Relaxed structures: PtP2

Biaxial strain was applied to PtP2 in the (001) plane. Positive strain is tensile. The atoms and the rest of the lattice relaxed, so that the only stress is the imposed one.

PtP2 (Pa-3), -1.5% biaxial strain in the (001) plane, relaxed in PBEsol (VASP):
{"group": "Pbca", "cell": {"a": 5.609, "b": 5.609, "c": 5.728}, "sites": [["P", "8c", 0.11, 0.6101, 0.8872], ["Pt", "4a", 0, 0, 0]]}

PtP2 (Pa-3), -1.5% biaxial strain in the (001) plane, relaxed in r2SCAN (VASP):
{"group": "Pbca", "cell": {"a": 5.636, "b": 5.636, "c": 5.751}, "sites": [["P", "8c", 0.1091, 0.6093, 0.8886], ["Pt", "4a", 0, 0, 0]]}

PtP2 (Pa-3), +1.5% biaxial strain in the (001) plane, relaxed in PBEsol (VASP):
{"group": "Pbca", "cell": {"a": 5.664, "b": 5.779, "c": 5.779}, "sites": [["P", "8c", 0.1092, 0.6114, 0.8888], ["Pt", "4a", 0, 0, 0]]}

PtP2 (Pa-3), +1.5% biaxial strain in the (001) plane, relaxed in r2SCAN (VASP):
{"group": "Pbca", "cell": {"a": 5.696, "b": 5.808, "c": 5.808}, "sites": [["P", "8c", 0.1084, 0.6102, 0.89], ["Pt", "4a", 0, 0, 0]]}

PtP2 (Pa-3), +3% biaxial strain in the (001) plane, relaxed in PBEsol (VASP):
{"group": "Pbca", "cell": {"a": 5.637, "b": 5.865, "c": 5.865}, "sites": [["P", "8c", 0.1078, 0.6118, 0.8886], ["Pt", "4a", 0, 0, 0]]}

PtP2 (Pa-3), +3% biaxial strain in the (001) plane, relaxed in r2SCAN (VASP):
{"group": "Pbca", "cell": {"a": 5.673, "b": 5.894, "c": 5.894}, "sites": [["P", "8c", 0.1073, 0.6104, 0.8901], ["Pt", "4a", 0, 0, 0]]}

PtP2 (Pa-3), +3% biaxial strain in the (001) plane, other dimensions held, relaxed in PBEsol (VASP):
{"group": "Pbca", "cell": {"a": 5.694, "b": 5.865, "c": 5.865}, "sites": [["P", "8c", 0.1086, 0.6113, 0.889], ["Pt", "4a", 0, 0, 0]]}

PtP2 (Pa-3), +3% biaxial strain in the (001) plane, other dimensions held, relaxed in r2SCAN (VASP):
{"group": "Pbca", "cell": {"a": 5.722, "b": 5.894, "c": 5.894}, "sites": [["P", "8c", 0.1079, 0.61, 0.8903], ["Pt", "4a", 0, 0, 0]]}
